Relaxed structures: ZnGeO3

The amount of Co in ZnGeO3 was varied, by putting it in place of one Zn atom in cells of 40 and 20 atoms. In each cell the atoms and the lattice relaxed.

Co substituting for Zn in ZnGeO3 (R-3), 12.5% Co, spin-polarized, relaxed in HSE06:
{"group": "R3", "cell": {"a": 9.923, "c": 13.901}, "sites": [["Co", "3a", 0, 0, 0.8628], ["Ge", "3a", 0, 0, 0.3433], ["Ge", "3a", 0, 0, 0.6554], ["Ge", "9b", 0.0003, 0.5001, 0.6568], ["Ge", "9b", 0.1668, 0.3337, 0.6768], ["O", "9b", 0.0071, 0.3189, 0.0759], ["O", "9b", 0.0074, 0.8185, 0.0762], ["O", "9b", 0.0141, 0.8552, 0.7424], ["O", "9b", 0.0218, 0.6742, 0.5913], ["O", "9b", 0.0218, 0.1742, 0.5909], ["O", "9b", 0.1531, 0.4789, 0.5917], ["O", "9b", 0.1595, 0.0146, 0.2577], ["O", "9b", 0.174, 0.1521, 0.4091], ["Zn", "3a", 0, 0, 0.1319], ["Zn", "9b", 0.0004, 0.5003, 0.1325], ["Zn", "9b", 0.0006, 0.5004, 0.8677]]}

Co substituting for Zn in ZnGeO3 (R-3), 12.5% Co, spin-polarized, relaxed in PBEsol:
{"group": "R3", "cell": {"a": 9.959, "c": 13.82}, "sites": [["Co", "3a", 0, 0, 0.8624], ["Ge", "3a", 0, 0, 0.3438], ["Ge", "3a", 0, 0, 0.6547], ["Ge", "9b", 0.0004, 0.5003, 0.6561], ["Ge", "9b", 0.1669, 0.3339, 0.6775], ["O", "9b", 0.0077, 0.3197, 0.0771], ["O", "9b", 0.0081, 0.819, 0.0778], ["O", "9b", 0.0134, 0.8555, 0.7438], ["O", "9b", 0.0217, 0.6751, 0.5901], ["O", "9b", 0.0218, 0.175, 0.5895], ["O", "9b", 0.1554, 0.4808, 0.5907], ["O", "9b", 0.159, 0.0142, 0.2563], ["O", "9b", 0.1746, 0.1529, 0.4102], ["Zn", "3a", 0, 0, 0.1314], ["Zn", "9b", 0.0007, 0.5004, 0.8678], ["Zn", "9b", 0.1665, 0.8331, 0.4658]]}

Co substituting for Zn in ZnGeO3 (R-3), 12.5% Co, spin-polarized, relaxed in r2SCAN:
{"group": "R3", "cell": {"a": 9.931, "c": 13.849}, "sites": [["Co", "3a", 0, 0, 0.8627], ["Ge", "3a", 0, 0, 0.3437], ["Ge", "3a", 0, 0, 0.6551], ["Ge", "9b", 0.0003, 0.5001, 0.6564], ["Ge", "9b", 0.1668, 0.3337, 0.6772], ["O", "9b", 0.0073, 0.3193, 0.0765], ["O", "9b", 0.0076, 0.8189, 0.0768], ["O", "9b", 0.0137, 0.855, 0.7429], ["O", "9b", 0.0216, 0.6744, 0.5907], ["O", "9b", 0.0216, 0.1744, 0.5902], ["O", "9b", 0.1536, 0.4793, 0.5911], ["O", "9b", 0.1593, 0.0143, 0.2571], ["O", "9b", 0.1742, 0.1525, 0.4096], ["Zn", "3a", 0, 0, 0.1323], ["Zn", "9b", 0.0003, 0.5002, 0.1329], ["Zn", "9b", 0.0005, 0.5004, 0.8673]]}

Co substituting for Zn in ZnGeO3 (R-3), 12.5% Co, spin-polarized, relaxed in HISS:
{"group": "R3", "cell": {"a": 9.86, "c": 13.822}, "sites": [["Co", "3a", 0, 0, 0.8626], ["Ge", "3a", 0, 0, 0.3434], ["Ge", "3a", 0, 0, 0.6552], ["Ge", "9b", 0.0003, 0.5, 0.6567], ["Ge", "9b", 0.1668, 0.3337, 0.6769], ["O", "9b", 0.007, 0.319, 0.0757], ["O", "9b", 0.0073, 0.8186, 0.0759], ["O", "9b", 0.014, 0.8549, 0.742], ["O", "9b", 0.0216, 0.174, 0.5911], ["O", "9b", 0.0216, 0.674, 0.5916], ["O", "9b", 0.1527, 0.4786, 0.5921], ["O", "9b", 0.1596, 0.0145, 0.2581], ["O", "9b", 0.1739, 0.1521, 0.4088], ["Zn", "3a", 0, 0, 0.1318], ["Zn", "9b", 0.0006, 0.5004, 0.8678], ["Zn", "9b", 0.0006, 0.5004, 0.1323]]}

Co substituting for Zn in ZnGeO3 (R-3), 25% Co, spin-polarized, relaxed in HSE06:
20
Lattice="-4.9608 0 0 -2.4804 -4.2962 0 2.4804 -1.4321 9.2666" pbc="T T T"
Ge -2.48 -1.432 0.143
O -5.609 -4.231 1.058
O -3.453 -2.742 1.058
O -0.86 -1.619 1.058
Zn -2.48 -4.296 1.859
Co -4.961 -2.864 2.733
O -3.992 -4.413 3.589
O -1.826 -2.929 3.589
O -4.104 -1.25 3.589
Ge -2.48 -1.432 4.491
Ge -2.48 -4.296 4.773
O -0.863 -4.487 5.692
O -3.124 -2.8 5.692
O -0.974 -1.305 5.692
Zn 0 -2.864 6.455
Zn -2.48 -1.432 7.415
O -4.101 -4.109 8.221
O -1.508 -2.986 8.221
O 0.648 -1.497 8.221
Ge -2.48 -4.296 9.116

Co substituting for Zn in ZnGeO3 (R-3), 25% Co, spin-polarized, relaxed in PBEsol:
20
Lattice="-4.9771 0 0 -2.4885 -4.3103 0 2.4885 -1.4368 9.208" pbc="T T T"
Ge -2.489 -1.437 0.154
O -5.632 -4.237 1.073
O -3.469 -2.759 1.073
O -0.853 -1.625 1.073
Zn -2.489 -4.31 1.855
Co -4.977 -2.874 2.706
O -4.011 -4.405 3.549
O -1.809 -2.945 3.549
O -4.134 -1.271 3.549
Ge -2.489 -1.437 4.448
Ge -2.489 -4.31 4.752
O -0.86 -4.503 5.672
O -3.136 -2.804 5.672
O -0.981 -1.314 5.672
Zn 0 -2.874 6.407
Zn -2.489 -1.437 7.37
O -4.121 -4.123 8.152
O -1.51 -2.99 8.152
O 0.655 -1.508 8.152
Ge -2.489 -4.31 9.05

Co substituting for Zn in ZnGeO3 (R-3), 25% Co, spin-polarized, relaxed in r2SCAN:
20
Lattice="-4.965 0 0 -2.4825 -4.2998 0 2.4825 -1.4333 9.232" pbc="T T T"
Ge -2.482 -1.433 0.147
O -5.618 -4.233 1.062
O -3.455 -2.749 1.062
O -0.857 -1.618 1.062
Zn -2.482 -4.3 1.859
Co -4.965 -2.867 2.72
O -3.996 -4.412 3.567
O -1.823 -2.933 3.567
O -4.111 -1.255 3.567
Ge -2.482 -1.433 4.468
Ge -2.482 -4.3 4.761
O -0.861 -4.489 5.679
O -3.129 -2.801 5.679
O -0.974 -1.309 5.679
Zn 0 -2.867 6.437
Zn -2.482 -1.433 7.384
O -4.107 -4.114 8.181
O -1.51 -2.986 8.181
O 0.651 -1.499 8.181
Ge -2.482 -4.3 9.077

Co substituting for Zn in ZnGeO3 (R-3), 25% Co, spin-polarized, relaxed in HISS:
20
Lattice="-4.9297 0 0 -2.4649 -4.2693 0 2.4649 -1.4231 9.2169" pbc="T T T"
Ge -2.465 -1.423 0.143
O -5.575 -4.206 1.047
O -3.429 -2.726 1.047
O -0.855 -1.607 1.047
Zn -2.465 -4.269 1.847
Co -4.93 -2.846 2.717
O -3.966 -4.389 3.576
O -1.818 -2.909 3.576
O -4.075 -1.24 3.576
Ge -2.465 -1.423 4.467
Ge -2.465 -4.269 4.75
O -0.858 -4.456 5.659
O -3.106 -2.784 5.659
O -0.966 -1.298 5.659
Zn 0 -2.846 6.419
Zn -2.465 -1.423 7.376
O -4.075 -4.086 8.18
O -1.501 -2.967 8.18
O 0.646 -1.486 8.18
Ge -2.465 -4.269 9.063
